Mg4NbPd5 (P4/mmm)

The starting structure is a calculated one from the Alexandria database (agm003648749).

How was it computed?
r2SCAN: meta-GGA DFT (our DFT code), gave the structure
HSE06: hybrid DFT (our DFT code), at the r2SCAN geometry
PBEsol: plane-wave DFT (our DFT code), relaxed for itself
PET-MAD-S 1.6: machine-learned potential, relaxed for itself

Computing times, on virtual CPUs of a shared AMD EPYC server
Method | k-points | One run
r2SCAN (our DFT code) | 11×11×2 | 52 s on 1 CPU
r2SCAN (VASP) | 11×11×2 | not given
PBEsol (our DFT code) | 11×11×2 | 42 s on 1 CPU
r2SCAN+rVV10 (our DFT code) | 11×11×2 | 52 s on 1 CPU
r2SCAN-L (VASP) | 11×11×2 | not given
HSE06 (our DFT code) | 10×10×2 | 41 s on 6 CPUs
HSEsol (our DFT code) | 10×10×2 | 47 s on 6 CPUs
PET-MAD-S 1.6 | n/a | under 1 s on 1 CPU
One run is the wall time to compute the 10-atom cell from scratch, at fixed geometry with those k-points, plus any analysis of its bands, orbitals and charges, which differs between methods.

HSE06 tends to make a metal's bands too wide and its moments too large, so a GGA is often nearer to measurement. The density of states is a broadened average over interpolated bands, and can be 20% or more from the value at the Fermi level itself.

Where are the atoms?
Tetragonal, P4/mmm (No. 123), with a = 2.982 Å, c = 17.687 Å
Mg 2g (0, 0, 0.2058), 2g (0, 0, 0.4021)
Nb 1a (0, 0, 0)
Pd 1d (1/2, 1/2, 1/2), 2h (1/2, 1/2, 0.1064), 2h (1/2, 1/2, 0.3040)

What does the calculation predict?
Property | r2SCAN | HSE06 | PBEsol | PET-MAD-S 1.6
Formation energy (eV/atom) | −0.617 | n/a | −0.607 | −0.627
Volume per atom (Å³) | 15.73 | n/a | 15.53 | 15.79
Bulk modulus (GPa) | n/a | n/a | 121 | 103
Density of states at E_F (states/eV per atom) | 0.39 | 0.31 | 0.39 | n/a
Highest phonon at Γ (cm⁻¹) | n/a | n/a | 302 | 305

It has no band gap in r2SCAN. It has none in HSE06 or HSEsol either.

What is known of its stability?
At 0 K, PBEsol finds no imaginary vibration at the zone centre.